Relaxed structures: VFeRh14

In VFeRh14, one Rh atom in 28 (site 4 of 5) was replaced by Pt or Au. All runs used one cell of 32 atoms, in which the atoms and the lattice relaxed.

VFeRh14 (P4/mmm), spin-polarized, relaxed in PBEsol:
{"group": "P4/mmm", "cell": {"a": 5.329, "c": 7.517}, "sites": [["Fe", "1c", 0.5, 0.5, 0], ["Rh", "1b", 0, 0, 0.5], ["Rh", "1d", 0.5, 0.5, 0.5], ["Rh", "2e", 0, 0.5, 0.5], ["Rh", "2f", 0, 0.5, 0], ["Rh", "8r", 0.2493, 0.2493, 0.2459], ["V", "1a", 0, 0, 0]]}

Pt substituting for Rh (site 4 of 5) in VFeRh14 (P4/mmm), 1 in 28, spin-polarized, relaxed in PBEsol:
{"group": "Fmmm", "cell": {"a": 10.676, "b": 10.678, "c": 15.038}, "sites": [["Fe", "8g", 0.2483, 0, 0.5], ["Pt", "4a", 0, 0, 0], ["Rh", "4b", 0, 0, 0.5], ["Rh", "8c", 0, 0.25, 0.25], ["Rh", "8d", 0.25, 0, 0.25], ["Rh", "8e", 0.25, 0.25, 0], ["Rh", "8f", 0.25, 0.25, 0.25], ["Rh", "8i", 0, 0, 0.25], ["Rh", "32p", 0.1245, 0.1252, 0.3772], ["Rh", "32p", 0.1253, 0.126, 0.1237], ["V", "8h", 0, 0.2477, 0.5]]}

Au substituting for Rh (site 4 of 5) in VFeRh14 (P4/mmm), 1 in 28, spin-polarized, relaxed in PBEsol:
{"group": "Fmmm", "cell": {"a": 10.694, "b": 10.704, "c": 15.04}, "sites": [["Au", "4a", 0, 0, 0], ["Fe", "8g", 0.2463, 0, 0.5], ["Rh", "4b", 0, 0, 0.5], ["Rh", "8c", 0, 0.25, 0.25], ["Rh", "8d", 0.25, 0, 0.25], ["Rh", "8e", 0.25, 0.25, 0], ["Rh", "8f", 0.25, 0.25, 0.25], ["Rh", "8i", 0, 0, 0.2495], ["Rh", "32p", 0.1243, 0.1252, 0.3773], ["Rh", "32p", 0.1262, 0.1271, 0.1248], ["V", "8h", 0, 0.244, 0.5]]}
